Relaxed structures: Ga3N2P

In Ga3N2P, one P atom in 5 was replaced by Si or Te. All runs used one cell of 30 atoms, in which the atoms and the lattice relaxed.

Si substituting for P in Ga3N2P (Imm2), 1 in 5, relaxed in r2SCAN:
30
Lattice="4.8491 -5.196 -2.4644 4.8491 5.196 -2.4644 6.4785 0 4.9547" pbc="T T T"
Ga 9.411 -0.002 -4.534
Ga 8.093 -1.959 -2.567
Ga 8.093 1.955 -2.567
Si 14.167 -0.002 -1.434
N 8.064 -3.403 -1.308
P 4.837 -0.002 -1.295
P 8.244 -0.002 -1.255
P 11.741 -0.002 -1.286
N 8.064 3.399 -1.308
N 4.843 -3.411 -1.229
N 4.843 3.407 -1.229
Ga 6.488 -3.258 -0.152
Ga 9.697 -3.229 -0.16
Ga 9.697 3.225 -0.16
Ga 6.488 3.254 -0.152
Ga 3.144 -0.002 0.26
Ga 6.51 -0.002 0.295
Ga 9.892 -0.002 0.358
Ga 13.184 -0.002 0.764
N 6.475 -1.813 1.178
N 9.733 -1.775 1.218
N 6.475 1.809 1.178
N 9.733 1.771 1.218
N 12.936 -1.876 1.275
N 12.936 1.872 1.275
Ga 8.078 -1.918 2.337
Ga 8.078 1.914 2.337
Ga 11.317 -1.983 2.382
Ga 11.317 1.979 2.382
P 7.843 -0.002 3.688

Si substituting for P in Ga3N2P (Imm2), 1 in 5, relaxed in PBEsol:
30
Lattice="4.8379 -5.199 -2.4622 4.8379 5.199 -2.4622 6.4575 0 4.9384" pbc="T T T"
Ga 9.402 -0.002 -4.53
Ga 8.073 -1.967 -2.564
Ga 8.073 1.963 -2.564
Si 14.147 -0.002 -1.417
N 8.048 -3.41 -1.306
P 4.826 -0.002 -1.308
P 8.223 -0.002 -1.267
P 11.711 -0.002 -1.301
N 8.048 3.406 -1.306
N 4.829 -3.42 -1.229
N 4.829 3.416 -1.229
Ga 6.471 -3.258 -0.154
Ga 9.675 -3.232 -0.163
Ga 9.675 3.228 -0.163
Ga 6.471 3.254 -0.154
Ga 3.136 -0.002 0.264
Ga 6.492 -0.002 0.294
Ga 9.877 -0.002 0.352
Ga 13.082 -0.002 0.759
N 6.456 -1.812 1.169
N 9.707 -1.778 1.202
N 6.456 1.808 1.169
N 9.707 1.774 1.202
N 12.902 -1.885 1.262
N 12.902 1.881 1.262
Ga 8.06 -1.922 2.318
Ga 8.06 1.918 2.318
Ga 11.283 -1.993 2.367
Ga 11.283 1.989 2.367
P 7.82 -0.002 3.661

Te substituting for P in Ga3N2P (Imm2), 1 in 5, relaxed in r2SCAN:
30
Lattice="5.1505 -5.189 -2.4116 5.1505 5.189 -2.4116 6.8674 0 4.8234" pbc="T T T"
Ga 10.502 0 -4.355
Ga 8.566 -1.92 -2.563
Ga 8.566 1.92 -2.563
N 5.161 -3.383 -1.181
N 8.593 -3.382 -1.242
P 5.161 0 -1.226
P 8.575 0 -1.225
P 12 0 -1.233
N 5.161 3.383 -1.181
N 8.593 3.382 -1.242
Ga 10.308 -3.071 -0.272
Ga 10.308 3.071 -0.272
Ga 6.909 -3.255 -0.149
Ga 6.909 3.255 -0.149
Ga 3.452 0 0.28
Ga 6.868 0 0.29
Ga 10.285 0 0.302
Ga 13.532 0 0.464
N 6.883 -1.806 1.18
N 10.293 -1.777 1.199
N 13.706 -1.815 1.22
N 6.883 1.806 1.18
N 10.293 1.777 1.199
N 13.706 1.815 1.22
Ga 8.576 -1.932 2.276
Ga 11.996 -1.944 2.298
Ga 8.576 1.932 2.276
Ga 11.996 1.944 2.298
Te 5.151 0 3.609
P 8.6 0 3.592

Te substituting for P in Ga3N2P (Imm2), 1 in 5, relaxed in PBEsol:
30
Lattice="5.1368 -5.1811 -2.4097 5.1368 5.1811 -2.4097 6.8491 0 4.8194" pbc="T T T"
Ga 10.474 0 -4.346
Ga 8.543 -1.918 -2.563
Ga 8.543 1.918 -2.563
N 5.147 -3.377 -1.178
N 8.57 -3.378 -1.241
P 5.15 0 -1.232
P 8.553 0 -1.225
P 11.967 0 -1.236
N 5.147 3.377 -1.178
N 8.57 3.378 -1.241
Ga 10.281 -3.06 -0.276
Ga 10.281 3.06 -0.276
Ga 6.891 -3.247 -0.151
Ga 6.891 3.247 -0.151
Ga 3.445 0 0.284
Ga 6.848 0 0.297
Ga 10.258 0 0.309
Ga 13.494 0 0.469
N 6.865 -1.802 1.18
N 10.266 -1.776 1.201
N 13.671 -1.813 1.22
N 6.865 1.802 1.18
N 10.266 1.776 1.201
N 13.671 1.813 1.22
Ga 8.553 -1.932 2.272
Ga 11.964 -1.945 2.293
Ga 8.553 1.932 2.272
Ga 11.964 1.945 2.293
Te 5.137 0 3.601
P 8.577 0 3.587
